Relaxed structures: Li2TaNbO6

In Li2TaNbO6, every Ta atom was replaced by V, Sb or Bi. Each began in the structure of Li2TaNbO6, and the atoms and the lattice relaxed within its symmetry.

Li2TaNbO6 (R3), relaxed in LDA (VASP):
{"group": "R3", "cell": {"a": 5.097, "c": 13.75}, "sites": [["Li", "3a", 0, 0, 0.2792], ["Li", "3a", 0, 0, 0.7825], ["Nb", "3a", 0, 0, 0.9971], ["O", "9b", 0.0419, 0.6973, 0.5643], ["O", "9b", 0.0434, 0.3473, 0.0651], ["Ta", "3a", 0, 0, 0.4965]]}

Li2VNbO6 (R3), relaxed in LDA (VASP):
{"group": "R3", "cell": {"a": 4.999, "c": 13.451}, "sites": [["Li", "3a", 0, 0, 0.2867], ["Li", "3a", 0, 0, 0.7802], ["Nb", "3a", 0, 0, 0.0013], ["O", "9b", 0.005, 0.6241, 0.2269], ["O", "9b", 0.0484, 0.3553, 0.0645], ["V", "3a", 0, 0, 0.5014]]}

Li2SbNbO6 (R3), relaxed in LDA (VASP):
{"group": "R3", "cell": {"a": 5.099, "c": 13.663}, "sites": [["Li", "3a", 0, 0, 0.2737], ["Li", "3a", 0, 0, 0.781], ["Nb", "3a", 0, 0, 0.9936], ["O", "9b", 0.0391, 0.6938, 0.5667], ["O", "9b", 0.0409, 0.346, 0.0676], ["Sb", "3a", 0, 0, 0.4924]]}

Li2BiNbO6 (R3), relaxed in LDA (VASP):
{"group": "R3", "cell": {"a": 5.187, "c": 13.984}, "sites": [["Bi", "3a", 0, 0, 0.5043], ["Li", "3a", 0, 0, 0.2152], ["Li", "3a", 0, 0, 0.7219], ["Nb", "3a", 0, 0, 0.0043], ["O", "9b", 0.0019, 0.7021, 0.1001], ["O", "9b", 0.006, 0.3604, 0.2701]]}

Li2VNbO6 (R3), held on the lattice of Li2TaNbO6, relaxed in LDA (VASP):
{"group": "R3", "cell": {"a": 5.097, "c": 13.751}, "sites": [["Li", "3a", 0, 0, 0.2212], ["Li", "3a", 0, 0, 0.7102], ["Nb", "3a", 0, 0, 0.9985], ["O", "9b", 0.0183, 0.3895, 0.2694], ["O", "9b", 0.0602, 0.7199, 0.1069], ["V", "3a", 0, 0, 0.4976]]}
